Triclinic Na4Ta3SbO12 from first principles

This crystal was derived from NaTaO3 (Pnma) by replacing 25% of the Ta by Sb in an ordered pattern.

Method
We optimised the atoms and lattice with plane-wave PBE in VASP, keeping the symmetry. We then ran the hybrid HSE06@PBE (GPAW) on the result. For comparison we relaxed it with the machine-learned potential SevenNet-0.

Computing times, on virtual CPUs of a shared server
Method | k-points | One run
PBE (VASP) | 4×3×4 | not given
r2SCAN (VASP) | 4×3×4 | not given
HSE06@PBE (GPAW) | 2×2×2 | 5.9 min on 4 CPUs
SevenNet-0 | n/a | under 1 s on 1 CPU
One run is the wall time to compute the 20-atom cell from scratch, at fixed geometry with those k-points, plus any analysis of its bands, orbitals and charges, which differs between methods.

Properties
Property | PBE | HSE06@PBE | SevenNet-0
Band gap (eV) | 2.68 | 4.44 | n/a
Formation energy (eV/atom) | −2.396 | n/a | −2.422
Volume per atom (Å³) | 12.04 | n/a | 12.05
Bulk modulus (GPa) | n/a | n/a | 120

In PBE the gap is nearly direct; the valence edge is mainly O p; the conduction edge is mainly Ta d, Sb s and O p.

Stability
At 0 K, SevenNet-0 finds no imaginary vibration in a supercell of 80 atoms. Its PBE energy of mixing from NaTaO3 and NaSbO3 in the Pnma structure is −7 meV/atom.

Structure
The crystal is triclinic (P-1). Its primitive cell in extended XYZ format, in Å:
20
Lattice="0.0008 -0.0009 -5.5725 0.0003 7.8387 0.0013 5.5133 0.0002 -0.0008" pbc="T T T"
O 1.178 3.632 -4.372
O 4.326 7.583 -1.204
O 1.576 3.627 -1.59
O 3.946 7.572 -3.992
O 1.189 0.255 -4.368
O 4.336 4.206 -1.199
O 1.568 0.266 -1.58
O 3.938 4.211 -3.982
O 0.363 5.878 -2.845
O 5.152 1.96 -2.727
O 2.364 5.881 -0.081
O 3.151 1.957 -5.491
Na 5.484 5.887 -5.445
Na 0.031 1.951 -0.127
Na 2.78 5.886 -2.658
Na 2.734 1.952 -2.914
Sb 2.757 3.919 0
Ta 2.757 0 0
Ta 0.001 3.919 -2.786
Ta 0 0 -2.786